Computed properties of ScTi3 (Cmcm)

The starting structure is a calculated one from the Open Quantum Materials Database.

Method
The geometry is from r2SCAN (our DFT code, 500 eV cutoff) under symmetry constraints. Values from PBEsol (our DFT code) follow a separate relaxation.

Computing times, on virtual CPUs of a shared AMD EPYC server
Method | k-points | One run
r2SCAN (our DFT code) | 7×7×8 | 77 s on 1 CPU
PBEsol (our DFT code) | 7×7×8 | 48 s on 1 CPU
mBEEF (VASP) | 7×7×8 | not given
r2SCAN+SOC (our DFT code) | 7×7×8 | 87 s on 2 CPUs
HSE06 (our DFT code) | 6×6×7 | 49 s on 6 CPUs
HSE12s (our DFT code) | 6×6×7 | 44 s on 6 CPUs
PBEsol+DMFT (w2dynamics) | 8×6×6 | not given
One run is the wall time to compute the 8-atom cell from scratch, at fixed geometry with those k-points, plus any analysis of its bands, orbitals and charges, which differs between methods. DMFT's k-points and times are for primitive cells, which can have fewer atoms, and one run covers its bands and all the iterations of its loop.

The resistivity is only the part that phonons cause in a perfect, ordered crystal, by the Boltzmann equation with harmonic phonons and no thermal expansion. In tests, half of 74 compounds measured 1.1 to 2 times r2SCAN's value, or 1.2 to 2.1 times PBEsol's, in part from their defects. A quarter measured more, carbides often several times as much, and a few about a third less than was computed. The mean over directions is the inverse of the mean conductivity, and is near a polycrystal's value.

Structure
The crystal is orthorhombic (Cmcm). Its primitive cell in fractional coordinates:
a, b, c = 6.068, 6.068, 4.706 Å; α, β, γ = 90°, 90°, 119.84°
Sc 0.913 0.087 0.75
Sc 0.087 0.913 0.25
Ti 0.4178 0.5822 0.75
Ti 0.5822 0.4178 0.25
Ti 0.9084 0.5725 0.75
Ti 0.0916 0.4275 0.25
Ti 0.5725 0.9084 0.25
Ti 0.4275 0.0916 0.75

Stability
At 0 K, r2SCAN finds no imaginary vibration in a supercell of 96 atoms. In r2SCAN it is unstable against its elements.

Properties
Formation energy (eV/atom): r2SCAN gives 0.054, PBEsol gives 0.050
Volume per atom (Å³): r2SCAN gives 18.79, PBEsol gives 18.09
Resistivity from phonons at 300 K (mean over directions), in μΩ cm: r2SCAN gives 49.5, PBEsol gives 47.1
Bulk modulus (GPa): PBEsol gives 98

It has no band gap in r2SCAN, and the states at the Fermi level are mainly Ti d. It has none in HSE06 or HSE12s either. Dynamical mean-field theory (PBEsol+DMFT in w2dynamics; U = 3.7 eV and J = 0.57 eV on Ti d) describes the paramagnet at 600 K. Such results depend on U and J. The paramagnet is a Fermi liquid. It has a mass enhancement of 1.2 and no large unscreened d moment.